ZrNb2Se4Te2 (P3m1)

This crystal was built from ZrPt2Se4Te2 (P3m1; itself made from PtSe2 by substitution) by replacing Pt by Nb.

Method
r2SCAN+D3(BJ): meta-GGA DFT (our DFT code), gave the structure
HSE06+D3(BJ): hybrid DFT (our DFT code), relaxed for itself
rVV10: plane-wave DFT (our DFT code), relaxed for itself
HISS: hybrid DFT (our DFT code), at the r2SCAN+D3(BJ) geometry

Computing times, on virtual CPUs of a shared AMD EPYC server
Method | k-points | One run
r2SCAN+D3(BJ) (our DFT code) | 9×9×2 | 83 s on 1 CPU
rVV10 (our DFT code) | 9×9×2 | 62 s on 1 CPU
r2SCAN+rVV10+SOC (our DFT code) | 9×9×2 | 80 s on 2 CPUs
TM (VASP) | 9×9×2 | not given
HISS (our DFT code) | 9×9×2 | 1.9 min on 6 CPUs
HSE06+D3(BJ) (our DFT code) | 9×9×2 | 79 s on 6 CPUs
One run is the wall time to compute the 9-atom cell from scratch, at fixed geometry with those k-points, plus any analysis of its bands, orbitals and charges, which differs between methods.

HSE06+D3(BJ) (our DFT code): In tests on layered crystals, this functional made a layer's own lattice about 1% too small, and put the layers about 3% too close. HSE06+D3(BJ) tends to make a metal's bands too wide and its moments too large, so a GGA is often nearer to measurement. HISS tends to make a metal's bands too wide and its moments too large, so a GGA is often nearer to measurement. HISS is a doubly range-separated hybrid on PBE, with exact exchange only at middle range. The density of states is a broadened average over interpolated bands, and can be 20% or more from the value at the Fermi level itself.

Properties
Property | r2SCAN+D3(BJ) | HSE06+D3(BJ) | rVV10 | HISS
Formation energy (eV/atom) | −0.954 | −0.932 | −0.769 | n/a
Volume per atom (Å³) | 24.54 | 22.20 | 25.33 | n/a
Bulk modulus (GPa) | n/a | n/a | 37 | n/a
Density of states at E_F (states/eV per atom) | 0.59 | 0.47 | 0.64 | 0.49
Shear modulus (GPa) | n/a | n/a | 23 | n/a
Highest phonon at Γ (cm⁻¹) | 290 | n/a | 269 | n/a

It has no band gap in r2SCAN+D3(BJ), and the states at the Fermi level are mainly Nb d. It has none in HISS or HSE06+D3(BJ) either.

Stability
At 0 K, r2SCAN+D3(BJ) finds no imaginary vibration at the zone centre.

Structure
The crystal is trigonal, P3m1 (No. 156), with a = 3.633 Å, c = 19.313 Å. Its sites are Se 1b (1/3, 2/3, 0.0883), 1c (2/3, 1/3, 0.5776), 1b (1/3, 2/3, 0.4274), 1b (1/3, 2/3, 0.7412); Zr 1a (0, 0, 0.0052); Te 1c (2/3, 1/3, 0.2506), 1c (2/3, 1/3, 0.9028); Nb 1a (0, 0, 0.3475), 1a (0, 0, 0.6594).